Crystal record: Zr3Mo3GaSn (R3)

The starting structure is that of Nb3Ga (Pm-3n), with half of the Ga replaced by Sn and Nb replaced by equal parts of Zr and Mo in one ordered arrangement.

Quantum ESPRESSO relaxed the cell in PBEsol, with GBRV 1.5 ultrasoft PBEsol pseudopotentials, cutoffs of 60 Ry for the orbitals and 480 Ry for the density, and Gaussian smearing of 0.1 eV. That geometry also served for r2SCAN+rVV10 (VASP). A copy was also relaxed with the machine-learned potential SevenNet-l3i5.

Computing times, on virtual CPUs of a shared server
Method | k-points | One run
PBEsol (Quantum ESPRESSO) | 8×8×8 | 2.4 min on 16 CPUs
r2SCAN+rVV10 (VASP) | 8×8×8 | not given
SevenNet-l3i5 | n/a | under 1 s on 1 CPU
One run is the wall time to compute the 8-atom cell from scratch, at fixed geometry with those k-points, plus any analysis of its bands, orbitals and charges, which differs between methods.

The density of states is a broadened average over interpolated bands, and can be 20% or more from the value at the Fermi level itself.

The crystal is trigonal (R3). Its primitive cell in POSCAR format:
Zr3Mo3GaSn
1.0
3.715 2.1448 2.9949
-3.715 2.1448 2.9949
0 -4.2897 2.9949
Ga Zr Mo Sn
1 3 3 1
Direct
0.5064 0.5064 0.5064
0.9875 0.2578 0.5059
0.5059 0.9875 0.2578
0.2578 0.5059 0.9875
0.0012 0.7489 0.4982
0.4982 0.0012 0.7489
0.7489 0.4982 0.0012
0.9941 0.9941 0.9941

At 0 K, SevenNet-l3i5 finds no imaginary vibration in a supercell of 64 atoms.

Property | PBEsol | SevenNet-l3i5 | r2SCAN+rVV10
Formation energy (eV/atom) | −0.172 | −0.268 | n/a
Volume per atom (Å³) | 17.90 | 18.46 | n/a
Bulk modulus (GPa) | n/a | 151 | n/a
Density of states at E_F (states/eV per atom) | 1.12 | n/a | 1.03

It has no band gap in PBEsol, and the states at the Fermi level are mainly Mo d and Zr d.